TiRu7 (Fm-3m)

This crystal was modelled from TiCo7 (Fm-3m) by replacing Co by Ru.

Method
We optimised the atoms and lattice with plane-wave r2SCAN in VASP, keeping the symmetry. For comparison we relaxed it with the machine-learned potential PET-OMat-S.

Computing times, on virtual CPUs of a shared Intel Xeon server
Method | k-points | One run
r2SCAN (VASP) | 9×9×9 | not given
r2SCAN (GPAW) | 9×9×9 | 10 min on 8 CPUs
r2SCAN-L (VASP) | 9×9×9 | not given
RPA@PBEsol (VASP) | n/a | not given
PET-OMat-S | n/a | under 1 s on 1 CPU
One run is the wall time to compute the 8-atom cell from scratch, at fixed geometry with those k-points, plus any analysis of its bands, orbitals and charges, which differs between methods. The RPA's time for a cell covers about twenty starts of its program, on the primitive cell and several k-meshes, which count as one run.

The density of states is a broadened average over interpolated bands, and can be 20% or more from the value at the Fermi level itself.

Structure
The crystal is cubic (Fm-3m). Its primitive cell in JSON:
{"lattice_angstrom": [[-2.6929, -2.6929, 3.8083], [-2.6929, 2.6929, 3.8083], [-5.3857, 0.0, 0.0]], "species": ["Ti", "Ru", "Ru", "Ru", "Ru", "Ru", "Ru", "Ru"], "fractional": [[0.0, 0.0, 0.0], [0.5, 0.5, 0.5], [0.5, 0.0, 0.0], [0.5, 0.0, 0.5], [0.0, 0.5, 0.5], [0.0, 0.5, 0.0], [0.5, 0.5, 0.0], [0.0, 0.0, 0.5]]}

Properties
Formation energy (eV/atom): r2SCAN gives −0.073, PET-OMat-S gives −0.053
Volume per atom (Å³): r2SCAN gives 13.81, PET-OMat-S gives 14.02
Bulk modulus (GPa): PET-OMat-S gives 260
Density of states at E_F (states/eV per atom): r2SCAN gives 1.06

It has no band gap in r2SCAN, and the states at the Fermi level are mainly Ru d.

Stability
At 0 K, PET-OMat-S finds no imaginary vibration in a supercell of 64 atoms. The RPA's numerical error is about 5 meV per atom in a crystal with a clear gap and 15 in one without (40 in a magnetic metal), or at times three times that, so it doesn't resolve smaller differences. In RPA@PBEsol (VASP), at the r2SCAN geometry and so with some strain energy, this crystal's formation energy from the elements is −0.069 eV/atom.